Relaxed structures: Nb3Mo3Al2C4

The amount of Ti in Nb3Mo3Al2C4 was varied, by putting it in place of one Mo atom (6-fold site) in cells of 36 and 24 atoms. In each cell the atoms and the lattice relaxed.

Nb3Mo3Al2C4 (P-3m1), relaxed in r2SCAN (VASP):
{"group": "P-3m1", "cell": {"a": 3.074, "c": 18.906}, "sites": [["Al", "2c", 0, 0, 0.254], ["C", "2d", "1/3", "2/3", 0.0683], ["C", "2d", "1/3", "2/3", 0.4293], ["Mo", "1a", 0, 0, 0], ["Mo", "2d", "1/3", "2/3", 0.6319], ["Nb", "1b", 0, 0, 0.5], ["Nb", "2d", "1/3", "2/3", 0.8667]]}

Nb3Mo3Al2C4 (P-3m1), relaxed in PBEsol (VASP):
{"group": "P-3m1", "cell": {"a": 3.056, "c": 18.804}, "sites": [["Al", "2c", 0, 0, 0.2539], ["C", "2d", "1/3", "2/3", 0.068], ["C", "2d", "1/3", "2/3", 0.4293], ["Mo", "1a", 0, 0, 0], ["Mo", "2d", "1/3", "2/3", 0.6316], ["Nb", "1b", 0, 0, 0.5], ["Nb", "2d", "1/3", "2/3", 0.8671]]}

Ti substituting for Mo (6-fold site) in Nb3Mo3Al2C4 (P-3m1), 11.1% Ti, relaxed in r2SCAN (VASP):
{"group": "P-31m", "cell": {"a": 5.319, "c": 18.877}, "sites": [["Al", "2e", 0, 0, 0.2539], ["Al", "4h", "1/3", "2/3", 0.2537], ["C", "6k", 0, 0.3299, 0.9328], ["C", "6k", 0, 0.3333, 0.5709], ["Mo", "2c", "1/3", "2/3", 0], ["Mo", "6k", 0, 0.3332, 0.3678], ["Nb", "1b", 0, 0, 0.5], ["Nb", "2d", "1/3", "2/3", 0.5], ["Nb", "6k", 0, 0.3338, 0.1336], ["Ti", "1a", 0, 0, 0]]}

Ti substituting for Mo (6-fold site) in Nb3Mo3Al2C4 (P-3m1), 11.1% Ti, relaxed in PBEsol (VASP):
{"group": "P-31m", "cell": {"a": 5.285, "c": 18.781}, "sites": [["Al", "2e", 0, 0, 0.2537], ["Al", "4h", "1/3", "2/3", 0.2536], ["C", "6k", 0, 0.3302, 0.9329], ["C", "6k", 0, 0.3333, 0.5709], ["Mo", "2c", "1/3", "2/3", 0], ["Mo", "6k", 0, 0.3332, 0.3681], ["Nb", "1b", 0, 0, 0.5], ["Nb", "2d", "1/3", "2/3", 0.5], ["Nb", "6k", 0, 0.3337, 0.1332], ["Ti", "1a", 0, 0, 0]]}

Ti substituting for Mo (6-fold site) in Nb3Mo3Al2C4 (P-3m1), 16.7% Ti, relaxed in r2SCAN (VASP):
{"group": "P-3m1", "cell": {"a": 3.075, "c": 37.694}, "sites": [["Al", "2c", 0, 0, 0.1261], ["Al", "2c", 0, 0, 0.3726], ["C", "2d", "1/3", "2/3", 0.0338], ["C", "2d", "1/3", "2/3", 0.2138], ["C", "2d", "1/3", "2/3", 0.5342], ["C", "2d", "1/3", "2/3", 0.7153], ["Mo", "1b", 0, 0, 0.5], ["Mo", "2d", "1/3", "2/3", 0.3153], ["Mo", "2d", "1/3", "2/3", 0.8169], ["Nb", "2c", 0, 0, 0.2493], ["Nb", "2d", "1/3", "2/3", 0.4332], ["Nb", "2d", "1/3", "2/3", 0.9334], ["Ti", "1a", 0, 0, 0]]}

Ti substituting for Mo (6-fold site) in Nb3Mo3Al2C4 (P-3m1), 16.7% Ti, relaxed in PBEsol (VASP):
{"group": "P-3m1", "cell": {"a": 3.057, "c": 37.485}, "sites": [["Al", "2c", 0, 0, 0.1258], ["Al", "2c", 0, 0, 0.3727], ["C", "2d", "1/3", "2/3", 0.0336], ["C", "2d", "1/3", "2/3", 0.2137], ["C", "2d", "1/3", "2/3", 0.5341], ["C", "2d", "1/3", "2/3", 0.7154], ["Mo", "1b", 0, 0, 0.5], ["Mo", "2d", "1/3", "2/3", 0.3152], ["Mo", "2d", "1/3", "2/3", 0.8169], ["Nb", "2c", 0, 0, 0.2492], ["Nb", "2d", "1/3", "2/3", 0.4334], ["Nb", "2d", "1/3", "2/3", 0.9339], ["Ti", "1a", 0, 0, 0]]}
